Sc4BiSb3Se4 (I4mm)

This crystal was derived from ScSbSe (P4/nmm) by replacing 25% of the Sb by Bi in an ordered pattern.

Method
r2SCAN: meta-GGA DFT (our DFT code), gave the structure
PBEsol: plane-wave DFT (our DFT code), relaxed for itself
PET-OMat-S: machine-learned potential, relaxed for itself

Computing times, on virtual CPUs of a shared AMD EPYC server
Method | k-points | One run
r2SCAN (our DFT code) | 7×7×7 | 2.4 min on 1 CPU
PBEsol (our DFT code) | 7×7×7 | 1.7 min on 1 CPU
SCAN (VASP) | 7×7×7 | not given
PET-OMat-S | n/a | under 1 s on 1 CPU
One run is the wall time to compute the 12-atom cell from scratch, at fixed geometry with those k-points, plus any analysis of its bands, orbitals and charges, which differs between methods.

The density of states is a broadened average over interpolated bands, and can be 20% or more from the value at the Fermi level itself.

Structure
The crystal is tetragonal (I4mm). Its primitive cell in fractional coordinates:
a, b, c = 5.462, 5.462, 10.663 Å; α, β, γ = 104.84°, 104.84°, 90°
Sc 0.8114 0.8114 0.1229
Sc 0.3169 0.3169 0.1339
Sc 0.6844 0.1844 0.8688
Sc 0.1844 0.6844 0.8688
Se 0.1797 0.1797 0.8594
Se 0.6763 0.6763 0.8526
Se 0.3215 0.8215 0.143
Se 0.8215 0.3215 0.143
Bi 0.9673 0.9673 0.4346
Sb 0.4725 0.4725 0.445
Sb 0.532 0.032 0.564
Sb 0.032 0.532 0.564

Properties
Property | Method and value
Formation energy (eV/atom) | r2SCAN gives −1.226, PBEsol gives −1.115, PET-OMat-S gives −1.060
Volume per atom (Å³) | r2SCAN gives 24.71, PBEsol gives 23.51, PET-OMat-S gives 24.72
Bulk modulus (GPa) | PBEsol gives 59, PET-OMat-S gives 53
Density of states within 0.4 eV of E_F (states/eV per atom) | r2SCAN gives 0.45, PBEsol gives 0.44
Shear modulus (GPa) | PBEsol gives 38, PET-OMat-S gives 33
Debye temperature from elasticity (K) | PBEsol gives 285, PET-OMat-S gives 267

It has no band gap in r2SCAN, and the states at the Fermi level are mainly Sc d.

Stability
At 0 K, r2SCAN finds no imaginary vibration at the zone centre.